Relaxed structures: Bi2O2S

Biaxial strain was applied to Bi2O2S in the (100) plane. Positive strain is tensile. The atoms and the rest of the lattice relaxed, so that the only stress is the imposed one.

Bi2O2S (Pnnm), relaxed in HSE06 (VASP):
{"group": "Pnnm", "cell": {"a": 3.905, "b": 11.921, "c": 3.833}, "sites": [["Bi", "4g", 0.1103, 0.3558, 0], ["O", "4g", 0.0752, 0.2486, 0.5], ["S", "2a", 0, 0, 0]]}

Bi2O2S (Pnnm), +0.5% biaxial strain in the (100) plane, relaxed in HSE06 (VASP):
{"group": "Pnnm", "cell": {"a": 3.889, "b": 11.983, "c": 3.855}, "sites": [["Bi", "4g", 0.1115, 0.3554, 0], ["O", "4g", 0.0769, 0.2491, 0.5], ["S", "2a", 0, 0, 0]]}

Bi2O2S (Pnnm), +0.5% biaxial strain in the (100) plane, relaxed in PBEsol (VASP):
{"group": "Pnnm", "cell": {"a": 3.807, "b": 11.968, "c": 3.838}, "sites": [["Bi", "4g", 0.0193, 0.3576, 0], ["O", "4g", 0.0143, 0.2505, 0.5], ["S", "2a", 0, 0, 0]]}

Bi2O2S (Pnnm), +0.5% biaxial strain in the (100) plane, relaxed in r2SCAN (VASP):
{"group": "Pnnm", "cell": {"a": 3.907, "b": 12.029, "c": 3.872}, "sites": [["Bi", "4g", 0.1116, 0.3556, 0], ["O", "4g", 0.0791, 0.2489, 0.5], ["S", "2a", 0, 0, 0]]}

Bi2O2S (Pnnm), +1% biaxial strain in the (100) plane, relaxed in HSE06 (VASP):
{"group": "Pnnm", "cell": {"a": 3.876, "b": 12.042, "c": 3.874}, "sites": [["Bi", "4g", 0.1136, 0.355, 0], ["O", "4g", 0.0789, 0.2495, 0.5], ["S", "2a", 0, 0, 0]]}

Bi2O2S (Pnnm), +1% biaxial strain in the (100) plane, relaxed in PBEsol (VASP):
{"group": "Pnnm", "cell": {"a": 3.793, "b": 12.027, "c": 3.857}, "sites": [["Bi", "4g", 0.0197, 0.3573, 0], ["O", "4g", 0.0147, 0.251, 0.5], ["S", "2a", 0, 0, 0]]}

Bi2O2S (Pnnm), +1% biaxial strain in the (100) plane, relaxed in r2SCAN (VASP):
{"group": "Pnnm", "cell": {"a": 3.89, "b": 12.089, "c": 3.891}, "sites": [["Bi", "4g", 0.1111, 0.3553, 0], ["O", "4g", 0.0792, 0.2495, 0.5], ["S", "2a", 0, 0, 0]]}

Bi2O2S (Pnnm), +1.5% biaxial strain in the (100) plane, relaxed in HSE06 (VASP):
{"group": "Pnnm", "cell": {"a": 3.865, "b": 12.102, "c": 3.894}, "sites": [["Bi", "4g", 0.1163, 0.3547, 0], ["O", "4g", 0.0817, 0.2499, 0.5], ["S", "2a", 0, 0, 0]]}

Bi2O2S (Pnnm), +1.5% biaxial strain in the (100) plane, relaxed in PBEsol (VASP):
{"group": "Pnnm", "cell": {"a": 3.779, "b": 12.087, "c": 3.877}, "sites": [["Bi", "4g", 0.0197, 0.3569, 0], ["O", "4g", 0.0148, 0.2515, 0.5], ["S", "2a", 0, 0, 0]]}

Bi2O2S (Pnnm), +1.5% biaxial strain in the (100) plane, relaxed in r2SCAN (VASP):
{"group": "Pnnm", "cell": {"a": 3.876, "b": 12.149, "c": 3.91}, "sites": [["Bi", "4g", 0.1125, 0.3549, 0], ["O", "4g", 0.0808, 0.2499, 0.5], ["S", "2a", 0, 0, 0]]}

Bi2O2S (Pnnm), +1.5% biaxial strain in the (100) plane, other dimensions held, relaxed in HSE06 (VASP):
{"group": "Pnnm", "cell": {"a": 3.913, "b": 12.102, "c": 3.894}, "sites": [["Bi", "4g", 0.1352, 0.3542, 0], ["O", "4g", 0.0945, 0.2491, 0.5], ["S", "2a", 0, 0, 0]]}

Bi2O2S (Pnnm), +1.5% biaxial strain in the (100) plane, other dimensions held, relaxed in PBEsol (VASP):
{"group": "Pnnm", "cell": {"a": 3.821, "b": 12.087, "c": 3.877}, "sites": [["Bi", "4g", 0.0314, 0.3564, 0], ["O", "4g", 0.0232, 0.2508, 0.5], ["S", "2a", 0, 0, 0]]}

Bi2O2S (Pnnm), +1.5% biaxial strain in the (100) plane, other dimensions held, relaxed in r2SCAN (VASP):
{"group": "Pnnm", "cell": {"a": 3.923, "b": 12.149, "c": 3.91}, "sites": [["Bi", "4g", 0.1302, 0.3544, 0], ["O", "4g", 0.0934, 0.249, 0.5], ["S", "2a", 0, 0, 0]]}
